Fe3As (Pm-3m)

The starting structure is a calculated one from the Open Quantum Materials Database.

r2SCAN: meta-GGA DFT (our DFT code), gave the structure
HSE06: hybrid DFT (our DFT code), relaxed for itself
PBEsol: plane-wave DFT (our DFT code), relaxed for itself
MACE-MPA-0: machine-learned potential, relaxed for itself

Computing times, on virtual CPUs of a shared AMD EPYC server
Method | k-points | One run
r2SCAN (our DFT code) | 10×10×10 | 34 s on 1 CPU
r2SCAN (VASP) | 10×10×10 | not given
PBEsol (our DFT code) | 10×10×10 | 28 s on 1 CPU
r2SCAN+SOC (VASP) | 10×10×10 | not given
revTPSS (VASP) | 10×10×10 | not given
HSE06 (our DFT code) | 8×8×8 | 60 s on 6 CPUs
RPA@PBEsol (VASP) | n/a | not given
MACE-MPA-0 | n/a | under 1 s on 1 CPU
PBEsol+DMFT (w2dynamics) | 14×14×14 | not given
One run is the wall time to compute the 4-atom cell from scratch, at fixed geometry with those k-points, plus any analysis of its bands, orbitals and charges, which differs between methods. The RPA's time for a cell covers about twenty starts of its program, on the primitive cell and several k-meshes, which count as one run. DMFT's k-points and times are for primitive cells, which can have fewer atoms, and one run covers its bands and all the iterations of its loop.

r2SCAN tends to overstate a metal's moments. HSE06 tends to make a metal's bands too wide and its moments too large, so a GGA is often nearer to measurement. The density of states is a broadened average over interpolated bands, and can be 20% or more from the value at the Fermi level itself. Bulk Fe3As was computed with parallel spins. At its relaxed geometry under PBEsol, the lower of two antiparallel starts ends within 15 meV per magnetic atom, so the true order is left open. That test may not hold for r2SCAN, which finds much larger moments.

Property | r2SCAN | HSE06 | PBEsol | MACE-MPA-0
Formation energy (eV/atom) | −0.059 | −0.185 | 0.001 | 0.009
Spin moment per atom (μB) | 2.14 | 2.28 | 1.56 | n/a
Volume per atom (Å³) | 12.73 | 13.08 | 11.58 | 12.15
Bulk modulus (GPa) | 158 | 139 | 57 | 125
Density of states at E_F (states/eV per atom) | 0.39 | 0.25 | 1.47 | n/a
Shear modulus (GPa) | 67 | n/a | 19 | 37
Debye temperature from elasticity (K) | 416 | n/a | 218 | 310
Highest phonon at Γ (cm⁻¹) | n/a | 283 | 257 | 205

It has no band gap in r2SCAN, and the states at the Fermi level are mainly Fe d. It has none in HSE06 either. Dynamical mean-field theory (PBEsol+DMFT in w2dynamics; U = 6.6 eV and J = 0.82 eV on Fe d; a static U of 2 eV on As p) describes the paramagnet at 600 K. Such results depend on U and J, and some true Mott insulators stay metals. The paramagnet is a metal whose quasiparticles are damped, so its mass enhancement is rough. It has a mass enhancement of 5.3 and unscreened d moments of up to 1.9 μB.

At 0 K, PBEsol finds no imaginary vibration at the zone centre. The RPA's numerical error is about 5 meV per atom in a crystal with a clear gap and 15 in one without (40 in a magnetic metal), or at times three times that, so it doesn't resolve smaller differences. Its formation energies count from magnetic elements whose own energies can be 0.1 to 0.2 eV per atom off. In RPA@PBEsol (VASP), at the r2SCAN geometry and so with some strain energy, this crystal's formation energy from the elements is −0.083 eV/atom, and another structure, of space group Pm-3n, lies 12 meV/atom lower.

The crystal is cubic (Pm-3m). Its primitive cell in extended XYZ format, in Å:
4
Lattice="3.7065 0 0 0 3.7065 0 0 0 3.7065" pbc="T T T"
Fe 0 1.853 1.853
Fe 1.853 0 1.853
Fe 1.853 1.853 0
As 0 0 0